Relaxed structures: La2O3

In La2O3, one La atom in 16 (site 2 of 2) was replaced by Sc, Ti or Zr. All runs used one cell of 40 atoms, in which the atoms and the lattice relaxed.

Sc substituting for La (site 2 of 2) in La2O3 (Ia-3), 1 in 16, relaxed in PBE (VASP):
{"group": "R-3", "cell": {"a": 15.957, "c": 9.841}, "sites": [["La", "9d", 0, 0.5, 0.5], ["La", "18f", 0.012, 0.7756, 0.5175], ["La", "18f", 0.0731, 0.1744, 0.1507], ["O", "18f", 0.0018, 0.2684, 0.2461], ["O", "18f", 0.0068, 0.4836, 0.2514], ["O", "18f", 0.0675, 0.9263, 0.3912], ["O", "18f", 0.0693, 0.1648, 0.8964], ["Sc", "3b", 0, 0, 0.5]]}

Ti substituting for La (site 2 of 2) in La2O3 (Ia-3), 1 in 16, spin-polarized, relaxed in PBE (VASP):
{"group": "R-3", "cell": {"a": 15.942, "c": 9.801}, "sites": [["La", "9d", 0, 0.5, 0.5], ["La", "18f", 0.0128, 0.7764, 0.5163], ["La", "18f", 0.0726, 0.1733, 0.1521], ["O", "18f", 0.0019, 0.2679, 0.2474], ["O", "18f", 0.0062, 0.4829, 0.2506], ["O", "18f", 0.0669, 0.9284, 0.3942], ["O", "18f", 0.0693, 0.165, 0.8966], ["Ti", "3b", 0, 0, 0.5]]}

Zr substituting for La (site 2 of 2) in La2O3 (Ia-3), 1 in 16, relaxed in PBE (VASP):
{"group": "R-3", "cell": {"a": 15.963, "c": 9.86}, "sites": [["La", "9d", 0, 0.5, 0.5], ["La", "18f", 0.0111, 0.7724, 0.5162], ["La", "18f", 0.0743, 0.1746, 0.1501], ["O", "18f", 0.002, 0.2683, 0.2461], ["O", "18f", 0.008, 0.4852, 0.2516], ["O", "18f", 0.0655, 0.9294, 0.3914], ["O", "18f", 0.07, 0.1645, 0.8975], ["Zr", "3b", 0, 0, 0.5]]}
